Relaxed structures: Be3Te2S

In Be3Te2S, one Be atom in 18 (site 3 of 3) was replaced by Li or B. All runs used one cell of 36 atoms, in which the atoms and the lattice relaxed.

Be3Te2S (Cc), relaxed in r2SCAN (VASP):
{"group": "Cc", "cell": {"a": 6.613, "b": 11.453, "c": 6.601, "beta": 109.28}, "sites": [["Be", "4a", 0.3955, 0.432, 0.4773], ["Be", "4a", 0.4052, 0.2697, 0.0116], ["Be", "4a", 0.4505, 0.083, 0.5129], ["S", "4a", 0.2911, 0.4226, 0.1242], ["Te", "4a", 0.291, 0.2542, 0.6246], ["Te", "4a", 0.2916, 0.0855, 0.1244]]}

Li substituting for Be (site 3 of 3) in Be3Te2S (Cc), 1 in 18, relaxed in r2SCAN (VASP):
36
Lattice="-2.6951 -5.6827 -5.7732 -2.7344 -5.6776 5.7864 -10.8911 0.0146 0.0367" pbc="T T T"
Te -4.053 -5.69 -3.872
Te -9.503 -5.663 -3.776
Be -11.009 -7.568 -3.61
Be -5.567 -3.782 -3.602
Te -6.794 -7.605 -1.94
Be -13.485 -5.838 -1.89
Te -12.218 -3.755 -1.922
Be -8.025 -2.06 -1.931
S -12.2 -7.544 -1.834
S -6.791 -3.782 -1.85
Be -13.561 -9.269 -1.716
Be -8.131 -5.518 -1.734
Be -2.742 -1.727 -1.674
Be -10.849 -7.386 -0.163
Be -5.445 -3.656 -0.177
Be -5.472 -11.199 -0.141
S -9.485 -5.663 -0.056
Te -4.083 -5.67 -0.062
S -14.954 -9.442 -0.037
Be -5.316 -7.736 -0.012
Be -10.729 -3.933 -0.003
S -4.111 -1.917 -0.024
Te -9.489 -1.849 0.013
Be -5.334 -0.176 0.025
Te -9.52 -9.45 0.073
Be -13.747 -9.411 1.724
Be -8.299 -5.679 1.72
Be -2.874 -1.932 1.714
Te -12.151 -7.572 1.869
Te -6.801 -3.787 1.894
Te -6.78 -7.571 2
Te -12.124 -3.72 1.975
Li -2.988 -5.656 2.248
Te -9.502 -5.661 3.855
Be -5.388 -3.985 3.914
S -4.24 -5.691 4.125

Li substituting for Be (site 3 of 3) in Be3Te2S (Cc), 1 in 18, relaxed in PBEsol (GPAW):
36
Lattice="-2.6701 -5.627 -5.7284 -2.7142 -5.6236 5.7454 -10.805 0.0167 0.0412" pbc="T T T"
Te -4.016 -5.638 -3.839
Te -9.425 -5.603 -3.744
Be -10.92 -7.493 -3.58
Be -5.52 -3.747 -3.57
Te -6.737 -7.529 -1.924
Be -13.377 -5.78 -1.871
Te -12.121 -3.714 -1.909
Be -7.962 -2.037 -1.914
S -12.101 -7.472 -1.815
S -6.734 -3.746 -1.831
Be -13.449 -9.177 -1.697
Be -8.058 -5.461 -1.721
Be -2.726 -1.719 -1.657
Be -10.754 -7.307 -0.163
Be -5.402 -3.618 -0.169
Be -5.417 -11.083 -0.129
S -9.405 -5.608 -0.057
Te -4.043 -5.612 -0.054
S -14.834 -9.35 -0.035
Be -5.278 -7.66 -0.004
Be -10.643 -3.893 -0.005
S -4.084 -1.905 -0.021
Te -9.413 -1.824 0.015
Be -5.296 -0.171 0.029
Te -9.444 -9.353 0.081
Be -13.635 -9.314 1.716
Be -8.235 -5.625 1.71
Be -2.851 -1.92 1.702
Te -12.045 -7.493 1.854
Te -6.746 -3.749 1.881
Te -6.722 -7.496 1.989
Te -12.024 -3.69 1.96
Li -2.971 -5.616 2.254
Te -9.427 -5.602 3.828
Be -5.357 -3.939 3.885
S -4.22 -5.639 4.119

B substituting for Be (site 3 of 3) in Be3Te2S (Cc), 1 in 18, relaxed in r2SCAN (VASP):
36
Lattice="-2.6762 -5.6889 -5.7137 -2.6646 -5.6957 5.7151 -10.74 0.0274 -0.011" pbc="T T T"
Te -4.015 -5.711 -3.87
Te -9.386 -5.642 -3.764
Be -10.854 -7.561 -3.58
Be -5.495 -3.803 -3.582
Te -6.675 -7.549 -1.915
Be -13.299 -5.855 -1.907
Te -12.08 -3.767 -1.941
Be -7.953 -2.051 -1.889
S -12.08 -7.577 -1.847
S -6.704 -3.774 -1.834
Be -13.405 -9.328 -1.72
Be -8.035 -5.496 -1.726
Be -10.726 -7.388 -0.191
Be -5.343 -3.597 -0.172
S -14.745 -9.463 -0.072
S -9.385 -5.677 -0.07
S -4.013 -1.87 -0.086
Te -9.364 -9.465 0.017
Be -5.227 -7.77 0.019
Be -10.641 -3.99 -0.015
Te -9.41 -1.893 0.039
Be -5.256 -0.156 -0.008
Te -3.97 -5.68 0.072
Be -13.548 -9.453 1.672
Be -8.165 -5.681 1.676
Be -2.838 -1.906 1.671
Te -12.103 -7.511 1.86
Te -12.13 -3.824 1.947
Te -6.693 -3.767 1.858
Te -6.692 -7.586 1.953
B -2.774 -5.693 2.113
Te -9.379 -5.679 3.784
S -3.908 -5.665 3.781
Be -5.209 -3.952 3.792
Be -5.324 -7.422 3.961
Be -2.636 -5.534 5.514

B substituting for Be (site 3 of 3) in Be3Te2S (Cc), 1 in 18, relaxed in PBEsol (GPAW):
36
Lattice="-2.6521 -5.6426 -5.6692 -2.6373 -5.6494 5.669 -10.6296 0.0238 -0.014" pbc="T T T"
Te -3.973 -5.665 -3.843
Te -9.289 -5.594 -3.736
Be -5.443 -3.777 -3.552
Be -10.747 -7.497 -3.55
Te -6.607 -7.482 -1.903
Be -13.167 -5.812 -1.894
Te -11.961 -3.74 -1.93
Be -7.88 -2.039 -1.873
S -11.962 -7.523 -1.832
S -6.638 -3.748 -1.817
Be -13.266 -9.252 -1.712
Be -7.953 -5.45 -1.713
Be -10.617 -7.328 -0.194
Be -5.285 -3.563 -0.172
S -14.598 -9.394 -0.081
S -9.291 -5.638 -0.074
S -3.969 -1.856 -0.094
Te -9.27 -9.39 0.017
Be -5.179 -7.711 0.02
Be -10.538 -3.963 -0.017
Te -9.318 -1.882 0.043
Be -5.206 -0.158 -0.008
Te -3.93 -5.637 0.089
Be -13.417 -9.38 1.651
Be -8.083 -5.636 1.657
Be -2.81 -1.891 1.652
Te -11.99 -7.449 1.844
Te -6.624 -3.734 1.842
Te -6.627 -7.528 1.937
Te -12.007 -3.797 1.929
B -2.743 -5.645 2.096
Te -9.284 -5.635 3.749
S -3.859 -5.623 3.734
Be -5.156 -3.92 3.757
Be -5.26 -7.354 3.923
Be -2.602 -5.488 5.465
